Crystal record: AgNaCl2 (R-3m)

AgNaCl2 was derived from AgCuCl2 (R-3m; itself made from AgCl by substitution) by replacing Cu by Na.

The geometry is from PBEsol (VASP, 520 eV cutoff) under symmetry constraints. Values from the machine-learned potential PET-MAD-S 1.6 follow a separate relaxation.

Computing times, on virtual CPUs of a shared server
Method | k-points | One run
PBEsol (VASP) | 9×9×9 | 53 s on 1 CPU
PET-MAD-S 1.6 | n/a | under 1 s on 1 CPU
One run is the wall time to compute the 4-atom cell from scratch, at fixed geometry with those k-points, plus any analysis of its bands, orbitals and charges, which differs between methods.

The crystal is trigonal (R-3m). Its primitive cell in POSCAR format:
AgNaCl2
1.0
1.9793 3.4283 0
-1.9793 3.4283 0
0 -2.2855 6.2101
Cl Na Ag
2 1 1
Direct
0.753 0.753 0.2589
0.247 0.247 0.7411
0 0 0
0.5 0.5 0.5

Na has 6 Cl at 2.79 Å; Ag has 6 Cl at 2.73 Å.

At 0 K, PBEsol finds no imaginary vibration at the zone centre.

Band gap (eV): PBEsol gives 2.38
Formation energy (eV/atom): PBEsol gives −1.119, PET-MAD-S 1.6 gives −1.375
Volume per atom (Å³): PBEsol gives 21.07, PET-MAD-S 1.6 gives 21.89
Bulk modulus (GPa): PET-MAD-S 1.6 gives 36
Harmonic-mean electron mass (m_e): PBEsol gives 0.336
Highest TO phonon at Γ (cm⁻¹): PBEsol gives 186, PET-MAD-S 1.6 gives 185

In PBEsol the gap is indirect; the valence edge is mainly Ag d and Cl p; the conduction edge is mainly Ag s and Cl s.